Relaxed structures from a DFT study of interstitial As in WS2 (P63/mmc)

They can include metastable forms and reference structures, such as a clean host or a free molecule. Learned potentials proposed many of the starting structures, and made any amorphous part.

A periodic cell (AsS36W18, charge -1), relaxed in HSE06:
55
Lattice="9.5115 0 0 4.7557 8.2372 0 0 0 12.4942" pbc="T T T"
S 1.614 0.894 1.401
S 4.752 0.903 1.449
S 7.896 0.889 1.401
S 3.203 3.636 1.42
S 6.311 3.63 1.419
S 9.512 3.67 1.355
S 4.756 6.383 1.436
S 7.929 6.43 1.404
S 11.091 6.428 1.405
W 9.505 1.805 2.888
W 7.894 4.589 2.898
W 11.12 4.585 2.9
W 3.161 1.815 2.98
W 6.338 1.809 2.978
W 4.755 4.554 2.983
W 6.344 7.309 2.957
W 9.505 7.304 2.979
W 12.673 7.303 2.957
S 9.509 3.708 4.305
S 1.555 0.901 4.481
S 4.754 0.902 4.534
S 7.952 0.896 4.48
S 3.15 3.66 4.518
S 6.367 3.654 4.517
S 4.758 6.401 4.518
S 7.917 6.386 4.508
S 11.104 6.383 4.509
S 9.508 2.586 6.296
S 3.156 1.797 8.034
S 6.348 1.79 8.032
S 4.755 4.55 8.02
S 6.358 7.293 8.042
S 9.504 7.284 8.046
S 12.663 7.3 8.04
S 7.966 4.547 8.077
S 11.054 4.55 8.077
As 9.514 1.777 8.176
W 4.755 0.906 9.574
W 3.173 3.645 9.575
W 6.347 3.636 9.574
W 4.757 6.388 9.569
W 7.915 6.374 9.603
W 11.109 6.381 9.6
W 1.669 0.842 9.652
W 7.853 0.848 9.651
W 9.515 3.716 9.714
S 3.211 1.833 11.143
S 6.295 1.826 11.143
S 9.512 1.777 11.143
S 4.757 4.554 11.099
S 9.508 7.306 11.117
S 7.861 4.57 11.172
S 11.158 4.578 11.172
S 6.33 7.248 11.151
S 12.69 7.252 11.152

A periodic cell (AsS36W18, net moment 1 μB), relaxed in HSE06:
55
Lattice="9.5115 0 0 4.7557 8.2372 0 0 0 12.4942" pbc="T T T"
S 1.597 0.903 1.429
S 7.913 0.898 1.428
S 3.202 3.635 1.43
S 6.314 3.631 1.429
S 9.512 3.668 1.387
S 4.756 6.38 1.443
S 7.926 6.429 1.415
S 11.093 6.426 1.415
S 4.752 0.9 1.457
W 9.505 1.82 2.941
W 7.891 4.594 2.919
W 11.124 4.589 2.92
W 3.164 1.815 2.991
W 6.334 1.81 2.99
W 4.755 4.552 2.993
W 6.339 7.303 2.971
W 9.505 7.304 2.989
W 12.676 7.298 2.97
S 9.508 3.761 4.352
S 1.582 0.884 4.498
S 4.754 0.899 4.545
S 7.924 0.879 4.496
S 3.156 3.658 4.53
S 6.361 3.653 4.529
S 4.757 6.393 4.532
S 7.914 6.391 4.522
S 11.106 6.387 4.521
S 9.519 2.388 6.288
S 3.171 1.809 8.018
S 6.349 1.803 8.018
S 4.764 4.57 8.001
S 7.949 4.567 8.025
S 11.084 4.572 8.028
S 6.37 7.309 8.023
S 9.512 7.304 8.02
S 12.665 7.318 8.022
As 9.523 1.708 8.191
W 6.356 3.647 9.55
W 3.18 3.655 9.549
W 1.702 0.849 9.649
W 4.763 0.92 9.56
W 7.835 0.858 9.649
W 9.522 3.726 9.636
W 4.764 6.409 9.551
W 7.926 6.384 9.572
W 11.112 6.392 9.57
S 6.293 1.849 11.139
S 9.521 1.803 11.114
S 3.228 1.856 11.138
S 4.765 4.571 11.075
S 7.894 4.575 11.134
S 11.14 4.581 11.133
S 6.347 7.251 11.139
S 9.514 7.313 11.098
S 12.686 7.258 11.139

A periodic cell (AsS36W18, charge -3), relaxed in HSE06:
55
Lattice="9.5115 0 0 4.7557 8.2372 0 0 0 12.4942" pbc="T T T"
S 1.582 0.915 1.743
S 4.759 0.943 1.738
S 7.932 0.907 1.748
S 9.515 3.646 1.731
S 3.195 3.661 1.744
S 4.748 6.441 1.738
S 7.913 6.419 1.728
S 11.111 6.42 1.735
S 6.327 3.655 1.753
W 3.162 1.83 3.325
W 6.339 1.836 3.334
W 9.51 1.824 3.312
W 4.763 4.577 3.337
W 7.92 4.57 3.271
W 11.102 4.561 3.269
W 6.33 7.324 3.309
W 9.5 7.341 3.265
W 12.685 7.324 3.316
S 4.753 0.913 4.844
S 3.165 3.67 4.842
S 6.36 3.673 4.846
S 9.515 3.682 4.82
S 7.946 6.402 4.812
S 11.068 6.397 4.814
S 1.585 0.915 4.861
S 7.928 0.921 4.861
S 4.757 6.414 4.862
S 9.51 1.823 7.627
S 7.907 4.565 7.642
S 11.102 4.567 7.646
S 6.338 7.316 7.626
S 9.514 7.323 7.643
S 12.682 7.322 7.625
S 3.198 1.839 7.674
S 6.321 1.834 7.675
S 4.752 4.554 7.667
W 1.583 0.911 9.172
W 4.767 0.894 9.222
W 7.935 0.91 9.178
W 3.165 3.677 9.218
W 6.347 3.667 9.217
W 9.505 3.662 9.153
W 4.755 6.413 9.175
W 7.927 6.402 9.154
W 11.106 6.408 9.161
S 9.518 1.804 10.741
S 7.939 4.584 10.736
S 11.073 4.578 10.744
S 6.334 7.329 10.74
S 9.509 7.294 10.75
S 12.688 7.323 10.749
S 3.157 1.817 10.752
S 6.353 1.817 10.759
S 4.751 4.591 10.757
As 14.263 8.232 12.492

A periodic cell (AsS36W18, charge -2, net moment 1 μB), relaxed in HSE06:
55
Lattice="9.5115 0 0 4.7557 8.2372 0 0 0 12.4942" pbc="T T T"
S 4.755 0.942 1.738
S 7.938 0.908 1.741
S 9.512 3.648 1.727
S 3.187 3.658 1.74
S 6.324 3.653 1.74
S 4.752 6.433 1.739
S 7.912 6.418 1.723
S 11.101 6.415 1.724
S 1.604 0.932 1.764
W 3.173 1.839 3.332
W 6.34 1.833 3.318
W 9.521 1.826 3.308
W 4.756 4.574 3.32
W 7.915 4.57 3.261
W 11.094 4.564 3.266
W 6.34 7.334 3.303
W 9.498 7.333 3.263
W 12.677 7.321 3.297
S 4.762 0.905 4.841
S 7.931 0.917 4.844
S 3.16 3.681 4.841
S 6.348 3.666 4.832
S 9.509 3.682 4.816
S 4.757 6.415 4.843
S 7.941 6.399 4.81
S 11.069 6.397 4.81
S 1.591 0.918 4.862
S 9.51 1.822 7.646
S 11.106 4.556 7.646
S 6.335 7.32 7.644
S 9.504 7.332 7.646
S 12.676 7.319 7.625
S 3.197 1.839 7.678
S 6.326 1.838 7.678
S 4.758 4.555 7.672
S 7.918 4.571 7.655
W 1.59 0.916 9.191
W 4.769 0.904 9.224
W 7.926 0.902 9.184
W 3.172 3.673 9.221
W 6.351 3.668 9.226
W 9.511 3.664 9.168
W 4.745 6.411 9.18
W 7.927 6.404 9.169
W 11.094 6.399 9.155
S 9.515 1.806 10.747
S 7.943 4.585 10.748
S 11.08 4.58 10.748
S 6.329 7.328 10.746
S 9.513 7.295 10.75
S 12.663 7.306 10.724
S 3.166 1.823 10.763
S 6.354 1.819 10.765
S 4.754 4.59 10.761
As 14.264 8.234 12.492

A periodic cell (AsS36W18, charge +1), relaxed in HSE06:
55
Lattice="9.5115 0 0 4.7557 8.2372 0 0 0 12.4942" pbc="T T T"
As 2.683 2.176 0.153
S 7.923 0.909 1.736
S 6.357 3.654 1.734
S 9.524 3.659 1.733
S 4.776 6.397 1.738
S 7.947 6.397 1.734
S 11.093 6.406 1.74
S 1.554 0.872 1.794
S 4.768 0.9 1.782
S 3.189 3.726 1.835
W 3.183 1.816 3.336
W 6.343 1.818 3.294
W 9.493 1.837 3.295
W 4.799 4.581 3.31
W 7.939 4.562 3.279
W 11.072 4.585 3.315
W 6.357 7.281 3.3
W 9.522 7.314 3.306
W 12.688 7.303 3.277
S 1.575 0.898 4.836
S 7.93 0.894 4.828
S 3.186 3.678 4.846
S 6.372 3.651 4.84
S 9.508 3.652 4.844
S 4.766 6.409 4.842
S 7.943 6.384 4.839
S 11.108 6.415 4.842
S 4.775 0.907 4.86
S 3.182 1.821 7.629
S 6.379 1.847 7.666
S 9.482 1.837 7.658
S 4.799 4.591 7.668
S 7.94 4.573 7.708
S 11.077 4.589 7.659
S 6.343 7.275 7.665
S 9.523 7.279 7.663
S 12.69 7.313 7.697
W 1.547 0.886 9.147
W 4.818 0.881 9.162
W 7.934 0.918 9.231
W 3.182 3.711 9.155
W 6.356 3.658 9.242
W 9.534 3.652 9.238
W 4.773 6.4 9.239
W 7.941 6.413 9.239
W 11.099 6.4 9.229
S 3.175 1.812 10.506
S 6.335 1.814 10.775
S 9.527 1.806 10.762
S 4.751 4.561 10.775
S 7.944 4.57 10.789
S 11.123 4.568 10.77
S 6.346 7.332 10.771
S 9.526 7.329 10.775
S 12.686 7.313 10.783

A periodic cell (AsS36W18, charge +3), relaxed in DD-RSH-CAM:
55
Lattice="9.5115 0 0 4.7557 8.2372 0 0 0 12.4942" pbc="T T T"
S 4.758 0.919 1.626
S 3.173 3.669 1.627
S 6.343 3.67 1.618
S 9.513 3.675 1.63
S 4.757 6.409 1.649
S 7.934 6.408 1.629
S 11.093 6.408 1.632
S 1.583 0.92 1.655
S 7.93 0.921 1.653
W 3.191 1.845 3.177
W 6.317 1.847 3.175
W 9.508 1.849 3.198
W 4.756 4.553 3.182
W 7.919 4.576 3.18
W 11.096 4.575 3.181
W 6.351 7.313 3.197
W 9.508 7.324 3.181
W 12.665 7.314 3.199
S 1.6 0.927 4.728
S 4.759 0.928 4.737
S 7.914 0.927 4.73
S 3.18 3.662 4.741
S 6.337 3.662 4.741
S 9.512 3.675 4.739
S 4.758 6.398 4.733
S 7.933 6.408 4.739
S 11.093 6.408 4.74
S 3.175 1.83 7.747
S 6.333 1.83 7.748
S 4.754 4.563 7.749
S 7.93 4.575 7.746
S 11.086 4.575 7.747
S 9.509 1.839 7.753
S 6.352 7.31 7.758
S 9.508 7.309 7.751
S 12.666 7.309 7.761
W 1.602 0.923 9.289
W 4.76 0.913 9.307
W 7.916 0.926 9.29
W 3.171 3.663 9.307
W 6.347 3.662 9.307
W 9.511 3.684 9.305
W 4.76 6.389 9.29
W 7.949 6.389 9.312
W 11.075 6.392 9.311
S 9.512 1.828 10.839
S 6.339 7.319 10.835
S 12.684 7.319 10.831
S 3.174 1.83 10.855
S 6.333 1.83 10.858
S 4.754 4.562 10.858
S 7.923 4.567 10.869
S 11.093 4.567 10.861
S 9.508 7.318 10.861
As 14.259 8.231 12.492

A periodic cell (AsS36W18, charge +2, net moment 1 μB), relaxed in DD-RSH-CAM:
55
Lattice="9.5115 0 0 4.7557 8.2372 0 0 0 12.4942" pbc="T T T"
S 1.559 0.924 1.684
S 4.772 0.92 1.666
S 7.885 0.96 1.722
S 3.184 3.66 1.65
S 6.352 3.658 1.658
S 9.518 3.66 1.664
S 4.748 6.43 1.667
S 7.939 6.403 1.655
S 11.106 6.409 1.658
W 3.181 1.833 3.201
W 9.494 1.843 3.245
W 4.763 4.559 3.202
W 7.926 4.572 3.21
W 11.104 4.569 3.202
W 6.351 7.31 3.216
W 9.512 7.315 3.206
W 12.664 7.33 3.23
W 6.311 1.852 3.251
S 1.602 0.918 4.757
S 4.742 0.908 4.773
S 7.913 0.925 4.791
S 3.187 3.66 4.755
S 6.34 3.684 4.779
S 9.524 3.681 4.769
S 4.762 6.401 4.753
S 7.941 6.404 4.761
S 11.098 6.398 4.762
S 3.169 1.839 7.726
S 6.326 1.833 7.727
S 9.505 1.836 7.735
S 4.742 4.556 7.719
S 7.927 4.554 7.709
S 11.08 4.577 7.732
S 6.354 7.312 7.697
S 9.525 7.329 7.715
S 12.665 7.319 7.731
W 4.773 6.394 9.242
W 7.956 6.385 9.237
W 1.603 0.907 9.258
W 4.754 0.922 9.281
W 7.916 0.927 9.271
W 3.163 3.668 9.285
W 6.341 3.665 9.278
W 9.504 3.678 9.285
W 11.085 6.404 9.287
S 3.16 1.828 10.83
S 6.327 1.834 10.832
S 9.519 1.807 10.82
S 4.749 4.577 10.824
S 7.915 4.58 10.83
S 11.082 4.577 10.837
S 6.381 7.277 10.765
S 9.494 7.317 10.822
S 12.708 7.314 10.803
As 14.264 8.235 12.491

A periodic cell (AsS36W18, charge +1, net moment 2 μB), relaxed in DD-RSH-CAM:
55
Lattice="9.5115 0 0 4.7557 8.2372 0 0 0 12.4942" pbc="T T T"
S 4.75 0.927 1.693
S 7.922 0.936 1.712
S 3.176 3.655 1.69
S 6.331 3.658 1.674
S 9.509 3.657 1.681
S 4.763 6.412 1.7
S 7.92 6.409 1.678
S 11.09 6.405 1.674
S 1.634 0.953 1.754
W 4.758 4.56 3.244
W 7.914 4.571 3.221
W 11.092 4.572 3.225
W 9.504 7.319 3.225
W 12.667 7.319 3.236
W 3.197 1.849 3.281
W 6.323 1.846 3.251
W 9.516 1.84 3.261
W 6.352 7.326 3.254
S 1.594 0.921 4.807
S 4.769 0.901 4.801
S 7.918 0.916 4.785
S 3.168 3.686 4.8
S 6.336 3.666 4.789
S 9.505 3.677 4.78
S 4.752 6.407 4.777
S 7.932 6.397 4.778
S 11.085 6.401 4.773
S 3.182 1.836 7.715
S 6.334 1.84 7.709
S 9.515 1.831 7.71
S 4.762 4.56 7.707
S 7.931 4.572 7.699
S 11.099 4.552 7.688
S 6.348 7.32 7.703
S 9.498 7.336 7.686
S 12.672 7.316 7.681
W 7.914 0.911 9.234
W 9.509 3.678 9.244
W 4.75 6.397 9.227
W 7.944 6.391 9.237
W 11.07 6.388 9.207
W 1.6 0.918 9.251
W 4.763 0.918 9.262
W 3.175 3.665 9.262
W 6.353 3.667 9.266
S 12.633 7.285 10.735
S 3.176 1.832 10.813
S 6.346 1.828 10.81
S 9.503 1.824 10.787
S 4.758 4.58 10.807
S 7.936 4.579 10.814
S 11.091 4.582 10.798
S 6.344 7.301 10.776
S 9.517 7.31 10.795
As 0.003 0.003 12.489

A periodic cell (AsS36W18, net moment 1 μB), relaxed in DD-RSH-CAM:
55
Lattice="9.5115 0 0 4.7557 8.2372 0 0 0 12.4942" pbc="T T T"
As 3.202 2.652 0.015
S 7.923 0.889 1.736
S 1.605 0.894 1.771
S 4.729 0.899 1.765
S 9.536 3.648 1.752
S 6.322 3.654 1.752
S 4.769 6.376 1.76
S 7.929 6.389 1.751
S 11.083 6.382 1.759
S 3.17 3.73 1.987
W 6.326 1.809 3.287
W 9.51 1.803 3.289
W 7.926 4.54 3.292
W 6.333 7.3 3.311
W 9.517 7.306 3.312
W 12.678 7.289 3.293
W 3.163 1.791 3.374
W 4.801 4.587 3.381
W 11.046 4.592 3.377
S 7.921 0.891 4.822
S 7.93 6.376 4.839
S 1.559 0.883 4.869
S 4.78 0.888 4.869
S 6.379 3.62 4.863
S 9.481 3.614 4.863
S 3.17 3.666 4.907
S 4.759 6.428 4.876
S 11.093 6.429 4.874
S 3.168 1.797 7.6
S 6.377 1.85 7.647
S 4.786 4.582 7.644
S 11.065 4.576 7.643
S 6.335 7.268 7.641
S 9.515 7.261 7.638
S 9.471 1.841 7.651
S 7.929 4.569 7.695
S 12.677 7.319 7.681
W 1.537 0.873 9.131
W 4.811 0.867 9.124
W 3.175 3.679 9.129
W 7.926 0.92 9.223
W 6.34 3.657 9.227
W 9.525 3.651 9.229
W 4.762 6.397 9.209
W 7.929 6.41 9.223
W 11.09 6.388 9.208
S 3.177 1.747 10.5
S 4.727 4.558 10.748
S 6.312 1.81 10.759
S 9.531 1.806 10.763
S 7.927 4.571 10.779
S 11.127 4.552 10.753
S 6.328 7.326 10.757
S 9.522 7.321 10.754
S 12.676 7.309 10.766

A periodic cell (AsS36W18, charge -1), relaxed in DD-RSH-CAM:
55
Lattice="9.5115 0 0 4.7557 8.2372 0 0 0 12.4942" pbc="T T T"
S 1.615 0.895 1.4
S 4.752 0.902 1.448
S 7.896 0.889 1.4
S 3.204 3.636 1.419
S 6.311 3.63 1.418
S 9.512 3.671 1.353
S 4.757 6.383 1.436
S 7.929 6.431 1.403
S 11.091 6.429 1.405
W 9.505 1.804 2.887
W 7.894 4.59 2.898
W 11.121 4.586 2.901
W 3.161 1.815 2.982
W 6.338 1.809 2.98
W 4.755 4.554 2.985
W 6.344 7.309 2.959
W 9.506 7.304 2.982
W 12.673 7.303 2.959
S 9.51 3.709 4.305
S 1.555 0.902 4.484
S 4.755 0.902 4.539
S 7.953 0.897 4.483
S 3.15 3.661 4.523
S 6.367 3.654 4.521
S 4.758 6.401 4.522
S 7.917 6.386 4.512
S 11.104 6.384 4.513
S 9.508 2.588 6.292
S 3.155 1.797 8.03
S 6.348 1.789 8.028
S 4.755 4.55 8.016
S 6.358 7.292 8.038
S 9.504 7.283 8.042
S 12.662 7.3 8.036
S 7.966 4.546 8.073
S 11.053 4.549 8.074
As 9.514 1.776 8.172
W 4.755 0.906 9.572
W 3.174 3.645 9.573
W 6.346 3.636 9.572
W 4.757 6.388 9.567
W 7.914 6.373 9.601
W 11.109 6.381 9.598
W 1.67 0.84 9.652
W 7.852 0.847 9.652
W 9.514 3.718 9.716
S 3.212 1.834 11.144
S 6.294 1.826 11.144
S 9.511 1.777 11.144
S 4.757 4.554 11.1
S 9.507 7.306 11.118
S 7.858 4.57 11.173
S 11.159 4.579 11.173
S 6.329 7.246 11.153
S 12.69 7.251 11.153

A periodic cell (AsS36W18, net moment 1 μB), relaxed in DD-RSH-CAM:
55
Lattice="9.5115 0 0 4.7557 8.2372 0 0 0 12.4942" pbc="T T T"
S 1.598 0.904 1.427
S 7.913 0.899 1.427
S 3.203 3.635 1.429
S 6.314 3.631 1.428
S 9.513 3.669 1.385
S 4.757 6.38 1.442
S 7.926 6.43 1.414
S 11.093 6.426 1.414
S 4.752 0.901 1.457
W 9.505 1.82 2.941
W 7.891 4.595 2.919
W 11.125 4.59 2.921
W 3.165 1.816 2.993
W 6.334 1.81 2.991
W 4.755 4.552 2.995
W 6.34 7.303 2.972
W 9.506 7.304 2.992
W 12.676 7.298 2.971
S 9.509 3.762 4.352
S 1.582 0.884 4.501
S 4.754 0.899 4.55
S 7.925 0.88 4.499
S 3.157 3.659 4.534
S 6.362 3.654 4.533
S 4.757 6.393 4.537
S 7.914 6.391 4.526
S 11.107 6.387 4.526
S 9.519 2.39 6.283
S 3.17 1.809 8.014
S 6.349 1.802 8.014
S 4.764 4.57 7.997
S 7.949 4.567 8.022
S 11.083 4.571 8.025
S 6.371 7.309 8.019
S 9.511 7.303 8.016
S 12.664 7.318 8.018
As 9.523 1.706 8.187
W 6.355 3.646 9.548
W 3.18 3.655 9.547
W 4.764 6.409 9.548
W 1.703 0.848 9.65
W 4.763 0.919 9.559
W 9.521 3.729 9.638
W 7.926 6.384 9.571
W 11.112 6.392 9.569
W 7.834 0.857 9.65
S 6.292 1.849 11.141
S 9.521 1.803 11.115
S 3.229 1.856 11.14
S 4.765 4.571 11.075
S 7.892 4.575 11.136
S 11.141 4.581 11.135
S 6.346 7.249 11.141
S 9.514 7.312 11.098
S 12.686 7.257 11.141

A periodic cell (AsS36W18, charge -3), relaxed in DD-RSH-CAM:
55
Lattice="9.5115 0 0 4.7557 8.2372 0 0 0 12.4942" pbc="T T T"
S 1.583 0.915 1.742
S 4.759 0.943 1.733
S 7.932 0.906 1.747
S 9.516 3.646 1.728
S 3.195 3.662 1.739
S 6.328 3.655 1.749
S 4.748 6.441 1.738
S 7.913 6.42 1.725
S 11.112 6.421 1.732
W 3.163 1.831 3.324
W 6.339 1.837 3.333
W 9.51 1.825 3.314
W 4.763 4.576 3.336
W 7.92 4.571 3.269
W 11.102 4.562 3.268
W 6.331 7.324 3.311
W 9.5 7.341 3.263
W 12.685 7.324 3.319
S 4.753 0.913 4.845
S 3.165 3.671 4.842
S 6.361 3.673 4.847
S 9.515 3.683 4.822
S 7.947 6.402 4.814
S 11.067 6.397 4.816
S 1.586 0.915 4.862
S 7.928 0.922 4.863
S 4.758 6.413 4.864
S 9.509 1.824 7.625
S 7.906 4.565 7.641
S 11.102 4.567 7.645
S 6.338 7.315 7.624
S 9.514 7.322 7.643
S 12.681 7.321 7.624
S 3.199 1.839 7.672
S 6.32 1.834 7.674
S 4.752 4.553 7.665
W 1.583 0.911 9.169
W 4.767 0.894 9.224
W 7.934 0.911 9.176
W 3.165 3.676 9.219
W 6.346 3.666 9.219
W 9.505 3.663 9.154
W 4.755 6.412 9.174
W 7.927 6.401 9.156
W 11.105 6.407 9.162
S 9.518 1.804 10.742
S 7.938 4.583 10.739
S 11.073 4.577 10.749
S 6.333 7.33 10.741
S 12.687 7.323 10.75
S 3.155 1.816 10.755
S 6.353 1.816 10.763
S 4.751 4.591 10.76
S 9.509 7.294 10.755
As 14.263 8.232 12.491

A periodic cell (AsS36W18, charge -2, net moment 1 μB), relaxed in DD-RSH-CAM:
55
Lattice="9.5115 0 0 4.7557 8.2372 0 0 0 12.4942" pbc="T T T"
S 4.755 0.942 1.733
S 7.939 0.909 1.739
S 9.513 3.648 1.723
S 3.188 3.658 1.736
S 6.324 3.653 1.736
S 4.752 6.434 1.737
S 7.913 6.418 1.719
S 11.102 6.415 1.721
S 1.604 0.932 1.763
W 3.173 1.839 3.33
W 6.34 1.834 3.317
W 9.521 1.827 3.309
W 4.756 4.573 3.319
W 7.915 4.57 3.26
W 11.095 4.565 3.264
W 6.341 7.334 3.304
W 9.499 7.333 3.261
W 12.677 7.321 3.298
S 4.762 0.906 4.842
S 7.931 0.918 4.846
S 3.161 3.681 4.842
S 6.349 3.666 4.833
S 9.509 3.683 4.817
S 4.758 6.415 4.844
S 7.942 6.399 4.811
S 11.069 6.397 4.811
S 1.592 0.919 4.864
S 9.509 1.823 7.644
S 11.106 4.556 7.646
S 6.335 7.32 7.642
S 9.504 7.331 7.646
S 12.675 7.319 7.623
S 3.197 1.839 7.676
S 6.325 1.838 7.677
S 4.758 4.554 7.67
S 7.917 4.571 7.655
W 1.59 0.916 9.19
W 4.768 0.904 9.226
W 7.926 0.903 9.184
W 3.172 3.672 9.223
W 6.351 3.667 9.228
W 9.511 3.665 9.17
W 4.745 6.41 9.179
W 7.927 6.404 9.171
W 11.094 6.398 9.156
S 9.514 1.806 10.749
S 6.328 7.328 10.748
S 12.664 7.306 10.726
S 3.165 1.822 10.767
S 6.354 1.819 10.768
S 4.754 4.59 10.764
S 7.943 4.585 10.752
S 11.079 4.58 10.752
S 9.512 7.295 10.755
As 14.264 8.234 12.492

A periodic cell (AsS36W18, charge +1), relaxed in DD-RSH-CAM:
55
Lattice="9.5115 0 0 4.7557 8.2372 0 0 0 12.4942" pbc="T T T"
As 2.686 2.176 0.153
S 7.923 0.909 1.731
S 6.358 3.654 1.729
S 9.525 3.66 1.728
S 4.777 6.397 1.733
S 7.948 6.397 1.728
S 11.093 6.407 1.735
S 1.553 0.872 1.79
S 4.766 0.901 1.776
S 3.189 3.727 1.833
W 3.183 1.816 3.334
W 6.343 1.817 3.291
W 9.492 1.837 3.293
W 4.8 4.582 3.308
W 7.939 4.562 3.276
W 11.071 4.586 3.313
W 6.358 7.28 3.298
W 9.522 7.314 3.304
W 12.688 7.303 3.274
S 1.575 0.898 4.836
S 7.93 0.894 4.828
S 3.187 3.679 4.847
S 6.373 3.651 4.84
S 9.509 3.653 4.845
S 4.767 6.409 4.843
S 7.944 6.384 4.84
S 11.108 6.416 4.843
S 4.776 0.907 4.861
S 3.182 1.821 7.628
S 6.379 1.847 7.665
S 9.48 1.837 7.658
S 4.799 4.591 7.668
S 7.939 4.573 7.708
S 11.076 4.589 7.659
S 6.342 7.274 7.664
S 9.522 7.278 7.663
S 12.689 7.312 7.697
W 1.546 0.885 9.148
W 4.819 0.88 9.164
W 7.934 0.918 9.233
W 3.181 3.712 9.157
W 6.356 3.659 9.245
W 9.534 3.652 9.24
W 4.773 6.4 9.241
W 7.941 6.413 9.242
W 11.099 6.4 9.232
S 3.175 1.811 10.506
S 6.335 1.813 10.78
S 9.527 1.806 10.767
S 4.751 4.561 10.78
S 7.944 4.57 10.794
S 11.122 4.567 10.776
S 6.345 7.332 10.776
S 9.526 7.328 10.78
S 12.685 7.312 10.788

A periodic cell (AsS36W18, net moment 1 μB), relaxed in HSE06:
55
Lattice="9.5115 0 0 4.7557 8.2372 0 0 0 12.4942" pbc="T T T"
S 1.582 0.884 1.749
S 4.754 0.899 1.702
S 3.156 3.658 1.717
S 6.361 3.653 1.718
S 4.757 6.393 1.714
S 7.914 6.39 1.725
S 11.106 6.387 1.726
S 7.924 0.879 1.751
S 9.508 3.761 1.895
W 3.164 1.815 3.256
W 6.334 1.81 3.258
W 9.505 1.82 3.306
W 4.755 4.552 3.254
W 7.891 4.594 3.328
W 11.124 4.589 3.327
W 6.339 7.303 3.276
W 9.505 7.304 3.258
W 12.676 7.298 3.277
S 1.597 0.903 4.819
S 4.752 0.901 4.79
S 7.913 0.899 4.819
S 3.202 3.635 4.817
S 6.314 3.631 4.818
S 4.756 6.38 4.804
S 7.926 6.429 4.832
S 11.093 6.426 4.832
S 9.512 3.669 4.86
S 6.294 1.849 7.602
S 9.521 1.803 7.627
S 3.228 1.856 7.603
S 7.894 4.574 7.607
S 11.14 4.581 7.608
S 6.347 7.25 7.602
S 9.514 7.313 7.644
S 12.686 7.258 7.602
S 4.765 4.571 7.666
W 1.702 0.849 9.092
W 7.835 0.858 9.092
W 9.522 3.726 9.105
W 4.763 0.92 9.181
W 6.356 3.647 9.191
W 3.18 3.655 9.192
W 4.764 6.409 9.191
W 7.926 6.384 9.169
W 11.112 6.392 9.171
As 9.523 1.708 10.55
S 3.171 1.81 10.723
S 6.349 1.803 10.723
S 4.764 4.57 10.741
S 7.949 4.568 10.716
S 11.084 4.572 10.713
S 6.37 7.309 10.719
S 9.512 7.304 10.721
S 12.665 7.318 10.719
S 9.519 2.388 12.453

A periodic cell (AsS36W18, net moment 1 μB), relaxed in DD-RSH-CAM:
55
Lattice="9.5115 0 0 4.7557 8.2372 0 0 0 12.4942" pbc="T T T"
S 4.737 0.94 1.731
S 7.956 0.936 1.735
S 3.183 3.657 1.737
S 6.346 3.674 1.728
S 9.501 3.662 1.741
S 4.785 6.425 1.746
S 7.896 6.431 1.741
S 11.095 6.412 1.715
S 1.579 0.999 1.994
W 6.342 1.826 3.271
W 4.749 4.586 3.285
W 7.933 4.595 3.286
W 11.094 4.573 3.271
W 9.498 7.332 3.265
W 12.683 7.326 3.267
W 3.219 1.873 3.363
W 9.456 1.879 3.37
W 6.336 7.304 3.365
S 4.796 0.905 4.844
S 7.89 0.896 4.847
S 6.346 3.664 4.813
S 11.094 6.414 4.8
S 1.588 0.949 4.894
S 3.177 3.715 4.853
S 9.508 3.722 4.856
S 4.725 6.4 4.85
S 7.958 6.407 4.851
S 3.197 1.863 7.625
S 9.487 1.857 7.626
S 4.753 4.555 7.619
S 7.931 4.554 7.62
S 6.341 7.317 7.587
S 9.542 7.369 7.632
S 12.644 7.363 7.631
S 6.346 1.854 7.672
S 11.093 4.607 7.655
W 1.592 0.955 9.12
W 4.71 6.396 9.113
W 7.977 6.391 9.117
W 4.757 0.943 9.206
W 7.941 0.937 9.207
W 3.178 3.683 9.183
W 6.345 3.694 9.201
W 9.506 3.677 9.182
W 11.097 6.442 9.202
S 6.341 7.253 10.507
S 9.539 1.847 10.729
S 3.151 1.852 10.723
S 4.743 4.607 10.734
S 7.94 4.601 10.735
S 11.094 4.594 10.743
S 9.487 7.335 10.743
S 12.701 7.329 10.742
S 6.344 1.856 10.758
As 1.554 0.094 12.479
